Relaxed structures: TaRu3

One point defect at a time was put into TaRu3: Ru vacancy; Ta-on-Ru antisite; Ru-on-Ta antisite. The perfect cell has 32 atoms. Its lattice was held, and the atoms relaxed.

A neutral Ru vacancy in TaRu3 (Pm-3m), 32-atom cell, relaxed in PBE (VASP):
{"group": "P4/mmm", "cell": {"a": 7.794, "c": 7.794}, "sites": [["Ru", "1b", 0, 0, 0.5], ["Ru", "1c", 0.5, 0.5, 0], ["Ru", "1d", 0.5, 0.5, 0.5], ["Ru", "2e", 0, 0.5, 0.5], ["Ru", "2f", 0, 0.5, 0], ["Ru", "8s", 0, 0.2466, 0.2512], ["Ru", "8t", 0.2501, 0.5, 0.2477], ["Ta", "4j", 0.2475, 0.2475, 0], ["Ta", "4k", 0.2529, 0.2529, 0.5]]}

A neutral Ta-on-Ru antisite in TaRu3 (Pm-3m), 32-atom cell, relaxed in PBE (VASP):
{"group": "P4/mmm", "cell": {"a": 7.794, "c": 7.794}, "sites": [["Ru", "1b", 0, 0, 0.5], ["Ru", "1c", 0.5, 0.5, 0], ["Ru", "1d", 0.5, 0.5, 0.5], ["Ru", "2e", 0, 0.5, 0.5], ["Ru", "2f", 0, 0.5, 0], ["Ru", "8s", 0, 0.2527, 0.247], ["Ru", "8t", 0.2497, 0.5, 0.2542], ["Ta", "1a", 0, 0, 0], ["Ta", "4j", 0.2633, 0.2633, 0], ["Ta", "4k", 0.2464, 0.2464, 0.5]]}

A neutral Ru-on-Ta antisite in TaRu3 (Pm-3m), 32-atom cell, relaxed in PBE (VASP):
{"group": "Pm-3m", "cell": {"a": 7.794}, "sites": [["Ru", "1a", 0, 0, 0], ["Ru", "12i", 0, 0.2448, 0.2448], ["Ru", "12j", 0.2497, 0.2497, 0.5], ["Ta", "1b", 0.5, 0.5, 0.5], ["Ta", "3c", 0, 0.5, 0.5], ["Ta", "3d", 0, 0, 0.5]]}
